Computed properties of HgSrN (P42/mmc)

HgSrN was derived from LiSrN (P42/mmc) by replacing Li by Hg.

PBE: plane-wave DFT (VASP), gave the structure
PET-MAD-S 1.6: machine-learned potential, relaxed for itself
PBEsol: plane-wave DFT (GPAW), relaxed for itself

Computing times, on virtual CPUs of a shared server
Method | k-points | One run
PBE (VASP) | 9×9×5 | not given
PBEsol (GPAW) | 9×9×5 | 2.7 min on 4 CPUs
TPSS (VASP) | 9×9×5 | not given
HSE06 (VASP) | 5×5×3 | not given
PET-MAD-S 1.6 | n/a | under 1 s on 1 CPU
One run is the wall time to compute the 6-atom cell from scratch, at fixed geometry with those k-points, plus any analysis of its bands, orbitals and charges, which differs between methods.

A machine-learned potential finds that this structure, once disturbed, distorts and gains at least 70 meV per atom. The density of states is a broadened average over interpolated bands, and can be 20% or more from the value at the Fermi level itself.

Property | Method and value
Formation energy (eV/atom) | PBE gives −0.064, PET-MAD-S 1.6 gives −0.187
Volume per atom (Å³) | PBE gives 22.56, PET-MAD-S 1.6 gives 21.48, PBEsol gives 21.33
Bulk modulus (GPa) | PBE gives 50, PET-MAD-S 1.6 gives 58
Density of states at E_F (states/eV per atom) | PBE gives 0.30, PBEsol gives 0.33
Shear modulus (GPa) | PBE gives 20, PET-MAD-S 1.6 gives 27
Debye temperature from elasticity (K) | PBE gives 196, PET-MAD-S 1.6 gives 222
Highest phonon at Γ (cm⁻¹) | PET-MAD-S 1.6 gives 516

It has no band gap in PBE. Local-orbital PBEsol in the program SIESTA disagrees on the formation energy, giving −0.363 eV/atom.

At 0 K, local-orbital PBEsol in the program SIESTA finds no imaginary vibration at the zone centre, though PET-MAD-S 1.6 finds it unstable, with imaginary vibration in a supercell of 48 atoms (down to 361i cm⁻¹).

The crystal is tetragonal (P42/mmc). Its primitive cell in POSCAR format:
HgSrN
1.0
4.3503 0 0
0 4.3503 0
0 0 7.151
Hg N Sr
2 2 2
Direct
0.5 0.5 0.5
0.5 0.5 0
0 0.5 0
0.5 0 0.5
0 0 0.75
0 0 0.25